Computed properties of Ru4IrNiAl4 (P4mm)

The starting structure is that of RuAl (Pm-3m), with 1/5 of the Ru replaced by Ni and 1/5 of the Al replaced by Ir in one ordered arrangement.

Method
Our DFT code relaxed the cell in r2SCAN, with our DFT code's soft PAW datasets, plane waves to 500 eV, Gaussian smearing of 0.1 eV. That geometry also served for the hybrid HSE06 (our DFT code). A copy was also relaxed with PBEsol (our DFT code) and the machine-learned potential SevenNet-0.

Computing times, on virtual CPUs of a shared AMD EPYC server
Method | k-points | One run
r2SCAN (our DFT code) | 10×10×2 | 76 s on 1 CPU
r2SCAN (VASP) | 10×10×2 | not given
PBEsol (our DFT code) | 10×10×2 | 41 s on 1 CPU
r2SCAN-L (VASP) | 10×10×2 | not given
r2SCAN (our DFT code, second run) | 10×10×2 | 37 s on 1 CPU
MS-PBEl (VASP) | 10×10×2 | not given
HSE06 (our DFT code) | 10×10×2 | 68 s on 4 CPUs
SevenNet-0 | n/a | under 1 s on 1 CPU
One run is the wall time to compute the 10-atom cell from scratch, at fixed geometry with those k-points, plus any analysis of its bands, orbitals and charges, which differs between methods.

The properties listed below are for a state with no moment on Ni. HSE06 tends to make a metal's bands too wide and its moments too large, so a GGA is often nearer to measurement. The density of states is a broadened average over interpolated bands, and can be 20% or more from the value at the Fermi level itself.

Properties
Property | r2SCAN | HSE06 | PBEsol | SevenNet-0
Formation energy (eV/atom) | −0.531 | n/a | −0.471 | −0.559
Volume per atom (Å³) | 13.08 | n/a | 12.98 | 13.40
Bulk modulus (GPa) | n/a | n/a | 232 | 205
Density of states at E_F (states/eV per atom) | 0.76 | 0.42 | 0.80 | n/a
Shear modulus (GPa) | n/a | n/a | 111 | 57
Debye temperature from elasticity (K) | n/a | n/a | 477 | 346

It has no band gap in r2SCAN. It has none in HSE06 either.

Stability
At 0 K, PBEsol finds no imaginary vibration at the zone centre, though SevenNet-0 finds it unstable, with imaginary vibration in a supercell of 40 atoms (down to 62i cm⁻¹).

Structure
The crystal is tetragonal (P4mm). Its primitive cell in POSCAR format:
Ru4IrNiAl4
1.0
2.9336 0 0
0 2.9336 0
0 0 15.1956
Al Ni Ru Ir
4 1 4 1
Direct
0 0 0.003
0 0 0.2011
0 0 0.4002
0 0 0.8075
0.5 0.5 0.4879
0.5 0.5 0.1013
0.5 0.5 0.3017
0.5 0.5 0.7014
0.5 0.5 0.9025
0 0 0.5932